Relaxed structures: MgZnO2

The Mg and Zn atoms of MgZnO2 were arranged in different patterns on the sites that they share. All patterns used one cell of 16 atoms with 8 of these sites, and the atoms and the lattice relaxed.

MgZnO2 (Ima2), relaxed in LDA (VASP):
{"group": "Ima2", "cell": {"a": 6.454, "b": 7.703, "c": 7.708}, "sites": [["Mg", "4a", 0, 0, 0.0707], ["Mg", "4b", 0.25, 0.177, 0.75], ["O", "4b", 0.25, 0.0003, 0.5657], ["O", "4b", 0.25, 0.0024, 0.9341], ["O", "8c", 0.001, 0.184, 0.2484], ["Zn", "4a", 0, 0, 0.4299], ["Zn", "4b", 0.25, 0.682, 0.2528]]}

MgZnO2 (I-42d), relaxed in LDA (VASP):
{"group": "I-42d", "cell": {"a": 7.722, "c": 6.431}, "sites": [["Mg", "8d", 0.0733, 0.75, 0.625], ["O", "16e", 0.0663, 0.2486, 0.376], ["Zn", "8d", 0.0685, 0.75, 0.125]]}

MgZnO2 (C2/m), relaxed in LDA (VASP):
{"group": "C2/m", "cell": {"a": 9.972, "b": 7.745, "c": 6.434, "beta": 129.48}, "sites": [["Mg", "4h", 0, 0.3208, 0.5], ["Mg", "4i", 0.1773, 0, 0.9305], ["O", "4i", 0.1812, 0.5, 0.6836], ["O", "4i", 0.1846, 0.5, 0.1851], ["O", "8j", 0.0015, 0.1832, 0.7513], ["Zn", "4g", 0, 0.3191, 0], ["Zn", "4i", 0.1819, 0, 0.4299]]}
